CsCdCoH6 (P312)

The starting structure is a calculated one from the Alexandria database (agm005097656).

HSE06: hybrid DFT (VASP), gave the structure
r2SCAN: meta-GGA DFT (VASP), relaxed for itself
PET-OMat-S: machine-learned potential, relaxed for itself
rSCAN: meta-GGA DFT (GPAW), at the HSE06 geometry

Computing times, on virtual CPUs of a shared Intel Xeon server
Method | k-points | One run
HSE06 (VASP) | 4×4×3 | not given
r2SCAN (VASP) | 6×6×4 | not given
rSCAN (GPAW) | 6×6×4 | 2.5 min on 2 CPUs
MN12-L (VASP) | 6×6×4 | not given
DD-r2SCANH (VASP) | 4×4×2 | not given
PET-OMat-S | n/a | under 1 s on 1 CPU
PBEsol+DMFT (w2dynamics) | 10×10×6 | not given
One run is the wall time to compute the 9-atom cell from scratch, at fixed geometry with those k-points, plus any analysis of its bands, orbitals and charges, which differs between methods. One run of DD-r2SCANH (VASP) leaves out the run for its permittivity. Semilocal runs correct the energies, forces and stresses of HSE06 (VASP) for a coarse k-mesh, and a single run's time leaves them out. DMFT's k-points and times are for primitive cells, which can have fewer atoms, and one run covers its bands and all the iterations of its loop.

A machine-learned potential finds that this structure, once disturbed, distorts and gains at least 9 meV per atom. The properties listed below are for a state with no moment on Co. The HSE06 k-mesh is coarse, which can put its gap about 0.05 eV off. A review of the runs doubts the band gap from DD-r2SCANH (VASP), as the k-points may have missed a band edge, or a crossing of bands.

The crystal is trigonal (P312). Its primitive cell in extended XYZ format, in Å:
9
Lattice="4.7855 0 0 -2.3928 4.1444 0 0 0 6.3106" pbc="T T T"
H -0.614 1.727 2.192
H 1.205 2.749 2.192
H -0.59 3.813 2.192
H 0.59 3.813 4.119
H 0.614 1.727 4.119
H -1.205 2.749 4.119
Co 0 2.763 3.155
Cd 2.393 1.381 3.155
Cs 0 0 0

Cs has 6 H at 2.86 Å; Cd has 6 H at 2.05 Å; Co has 6 H at 1.54 Å.

Property | Method and value
Band gap (eV) | HSE06 gives 3.48, r2SCAN gives 2.30, rSCAN gives 2.24
Formation energy (eV/atom) | HSE06 gives −0.120, r2SCAN gives −0.122, PET-OMat-S gives −0.098
Volume per atom (Å³) | HSE06 gives 13.91, r2SCAN gives 13.74, PET-OMat-S gives 13.98
Harmonic-mean hole mass (m_e) | HSE06 gives 0.74
Highest TO phonon at Γ (cm⁻¹) | PET-OMat-S gives 1822

The hybrid DD-r2SCANH in the program VASP disagrees on the band gap, giving 4.38 eV. Dynamical mean-field theory (PBEsol+DMFT in w2dynamics; U = 7.3 eV and J = 0.88 eV on Co d) describes the paramagnet at 600 K. Such results depend on U and J, and a gap is typically 0.6 eV off. The paramagnet is an insulator, whose states are 90% Co d just below the gap and 30% just above. It has a gap of about 1.7 eV and no large unscreened d moment.

At 0 K, PBEsol in the program GPAW finds no imaginary vibration at the zone centre, though PET-OMat-S finds almost no stiffness against one strain.